Crystal record: WTiSiGe (Pmm2)

The starting structure is that of TiSi (Pmm2), with 1/2 of the Ti replaced by W and 1/2 of the Si replaced by Ge in one ordered arrangement.

How was it computed?
The geometry is from r2SCAN (our DFT code, 500 eV cutoff) under symmetry constraints. Values from PBEsol (our DFT code) and the machine-learned potential PET-MAD-S 1.6 follow a separate relaxation.

Computing times, on virtual CPUs of a shared Intel Xeon (Granite Rapids) server
Method | k-points | One run
r2SCAN (our DFT code) | 12×5×8 | 3.9 min on 2 CPUs
r2SCAN (VASP) | 12×5×8 | not given
PBEsol (our DFT code) | 12×5×8 | 2.5 min on 1 CPU
revTPSS (VASP) | 12×5×8 | not given
PET-MAD-S 1.6 | n/a | under 1 s on 1 CPU
One run is the wall time to compute the 8-atom cell from scratch, at fixed geometry with those k-points, plus any analysis of its bands, orbitals and charges, which differs between methods.

The density of states is a broadened average over interpolated bands, and can be 20% or more from the value at the Fermi level itself.

Where are the atoms?
The crystal is orthorhombic (Pmm2). Its primitive cell in fractional coordinates:
a, b, c = 3.096, 8.069, 4.838 Å; α, β, γ = 90°, 90°, 90°
Si 0 0.75 0.3764
Si 0.5 0.25 0.8523
Ti 0 0.4959 0.0252
Ti 0 0.0041 0.0252
Ge 0 0.25 0.3796
Ge 0.5 0.75 0.8856
W 0.5 0.5045 0.5248
W 0.5 0.9955 0.5248

What is known of its stability?
At 0 K, PET-MAD-S 1.6 finds no imaginary vibration in a supercell of 64 atoms.

What does the calculation predict?
Formation energy (eV/atom): r2SCAN gives −0.171, PBEsol gives −0.281, PET-MAD-S 1.6 gives −0.165
Volume per atom (Å³): r2SCAN gives 15.11, PBEsol gives 14.88, PET-MAD-S 1.6 gives 15.13
Bulk modulus (GPa): PET-MAD-S 1.6 gives 148
Density of states at E_F (states/eV per atom): r2SCAN gives 0.38, PBEsol gives 0.42

It has no band gap in r2SCAN, and the states at the Fermi level are mainly W d and Ti d.